Relaxed structures: RbSb2Se4

Films of RbSb2Se4 were cut with (001) or (110) faces. Each has the bulk's composition, and bare surfaces. The in-plane lattice was held at the bulk's, and all atoms relaxed.

RbSb2Se4 (P-1), relaxed in HSE06 (our DFT code):
{"group": "P-1", "cell": {"a": 6.937, "b": 7.062, "c": 9.721, "alpha": 86.04, "beta": 80.16, "gamma": 76.6}, "sites": [["Rb", "2i", 0.1695, 0.2037, 0.0777], ["Sb", "2i", 0.1855, 0.1488, 0.5516], ["Sb", "2i", 0.4012, 0.6011, 0.3268], ["Se", "2i", 0.0681, 0.7019, 0.2277], ["Se", "2i", 0.1552, 0.7984, 0.6033], ["Se", "2i", 0.4195, 0.5888, 0.9092], ["Se", "2i", 0.4712, 0.0849, 0.7314]]}

RbSb2Se4 (P-1), relaxed in PBEsol (VASP) (doubtful: it relaxed to a cell whose proportions differ from the given one's by over 8%):
{"group": "P-1", "cell": {"a": 6.384, "b": 7.072, "c": 9.48, "alpha": 80.5, "beta": 84.1, "gamma": 73.34}, "sites": [["Rb", "2i", 0.1744, 0.1891, 0.058], ["Sb", "2i", 0.1596, 0.1873, 0.536], ["Sb", "2i", 0.4512, 0.5974, 0.66], ["Se", "2i", 0.0871, 0.4895, 0.7077], ["Se", "2i", 0.2276, 0.8517, 0.3777], ["Se", "2i", 0.326, 0.9312, 0.7689], ["Se", "2i", 0.3921, 0.6018, 0.0862]]}

The (001) surface of RbSb2Se4 (P-1), 9.3 Å film, relaxed in HSE06 (our DFT code):
14
Lattice="6.9266 0.0874 0 -1.7192 6.8705 0 0 0 21.6417" pbc="T T F"
Sb 0.579 5.797 6.864
Se 1.784 1.315 7.29
Sb 4.111 3.582 7.772
Se 2.808 5.782 8.205
Se -0.684 4.591 8.857
Se 3.503 2.289 9.945
Rb -0.156 0.901 10.036
Rb 1.482 4.793 11.606
Se 4.749 3.491 11.697
Se 2.01 1.102 12.785
Se 3.725 6.869 13.437
Sb 4.142 2.199 13.869
Se -0.458 4.379 14.352
Sb -0.972 6.767 14.778

The (001) surface of RbSb2Se4 (P-1), 9.3 Å film, relaxed in PBEsol (VASP):
14
Lattice="7.0737 -0.0011 0 -1.8293 6.1144 0 0 0 21.6417" pbc="T T F"
Sb 0.576 4.928 6.831
Se 1.724 1.235 7.425
Sb 4.114 2.709 7.636
Se 2.971 5.076 7.857
Se -0.673 3.882 8.833
Se 3.465 1.888 10.021
Rb 6.835 0.602 10.249
Rb 1.532 4.432 11.392
Se 4.902 3.146 11.621
Se 1.966 1.153 12.809
Se 3.566 6.073 13.784
Sb 4.252 2.325 14.006
Se -0.431 3.8 14.217
Sb 0.717 0.108 14.81

The (001) surface of RbSb2Se4 (P-1), 9.3 Å film, relaxed in r2SCAN (our DFT code):
14
Lattice="7.0146 0.0848 0 -1.7397 6.5592 0 0 0 21.6417" pbc="T T F"
Sb 0.583 5.461 6.822
Se 1.769 1.314 7.354
Sb 4.16 3.183 7.685
Se 2.922 5.474 7.983
Se -0.664 4.298 8.809
Se 3.514 2.13 9.974
Rb -0.193 0.759 10.148
Rb 1.537 4.677 11.493
Se 4.844 3.391 11.668
Se 2.008 1.138 12.832
Se 3.696 6.606 13.659
Sb 4.198 2.338 13.957
Se -0.425 4.122 14.288
Sb -0.979 6.534 14.82

The (110) surface of RbSb2Se4 (P-1), 10.6 Å film, relaxed in HSE06 (our DFT code):
28
Lattice="9.7282 -0.0979 0 -0.6097 8.6411 0 0 0 22.7785" pbc="T T F"
Se 2.103 2.831 6.395
Sb 4.082 4.671 7.136
Rb 9.282 4.864 7.071
Se 6.365 6.489 7.727
Se 9.632 0.073 8.445
Se 2.481 6.348 8.413
Se 7.783 1.557 8.5
Sb 2.106 1.649 8.637
Sb 5.129 8.505 8.556
Se 4.732 3.338 9.175
Se 0.82 3.389 10.088
Sb 2.701 5.095 10.675
Rb 7.356 5.067 10.871
Se 5.186 7.838 11.099
Se 0.825 6.722 11.68
Rb 8.992 0.754 11.908
Sb 3.92 0.824 12.103
Se 5.801 2.53 12.69
Se 1.889 2.581 13.604
Sb 4.514 4.269 14.141
Sb 0.882 6.055 14.222
Se 8.565 4.264 14.279
Se 6.717 5.748 14.333
Se 3.53 8.212 14.365
Se -0.354 8.071 15.051
Sb 2.539 1.248 15.643
Rb 7.066 0.956 15.708
Se 4.517 3.087 16.383

The (110) surface of RbSb2Se4 (P-1), 10.6 Å film, relaxed in PBEsol (VASP):
28
Lattice="9.4834 0.0023 0 -0.5129 8.0382 0 0 0 22.7785" pbc="T T F"
Se 2.243 2.069 6.539
Rb 9.162 4.197 7.024
Sb 4.127 4.079 7.125
Se 6.285 5.924 7.567
Se 2.467 5.802 8.318
Sb 4.919 7.889 8.466
Se 8.792 7.81 8.635
Se 7.568 1.454 8.718
Sb 2.089 1.121 8.899
Se 4.826 2.958 9.328
Se 0.86 3.041 10.179
Sb 2.882 4.728 10.711
Rb 7.448 4.854 10.739
Se 4.948 7.16 11.026
Se 1.049 6.451 11.753
Rb 8.545 0.722 12.04
Sb 3.628 0.845 12.068
Se 5.65 2.533 12.6
Se 1.684 2.615 13.45
Sb 4.421 4.453 13.879
Se 8.425 4.122 14.061
Se 6.689 5.803 14.144
Sb 1.079 5.723 14.313
Se 3.531 7.809 14.46
Se -0.287 7.688 15.212
Sb 2.384 1.494 15.654
Rb 6.832 1.379 15.755
Se 4.268 3.505 16.24

The (110) surface of RbSb2Se4 (P-1), 10.6 Å film, relaxed in r2SCAN (our DFT code):
28
Lattice="9.722 -0.0876 0 -0.6021 8.4562 0 0 0 22.7785" pbc="T T F"
Se 2.085 2.541 6.453
Sb 4.052 4.466 7.104
Rb 9.249 4.615 7.053
Se 6.319 6.287 7.611
Se 2.431 6.172 8.36
Sb 5.076 8.289 8.498
Se 9.576 -0.081 8.569
Se 7.771 1.484 8.557
Sb 2.078 1.465 8.751
Se 4.745 3.219 9.199
Se 0.801 3.277 10.145
Sb 2.728 4.988 10.675
Rb 7.447 4.985 10.78
Se 5.13 7.585 11.053
Se 0.889 6.67 11.726
Rb 8.897 0.725 11.998
Sb 3.893 0.81 12.104
Se 5.821 2.521 12.633
Se 1.876 2.579 13.58
Sb 4.543 4.333 14.028
Se 8.572 4.227 14.222
Se 6.768 5.791 14.21
Sb 0.944 5.965 14.28
Se 3.588 8.082 14.419
Se -0.3 7.967 15.167
Rb 7.095 1.096 15.725
Sb 2.57 1.332 15.674
Se 4.536 3.257 16.326
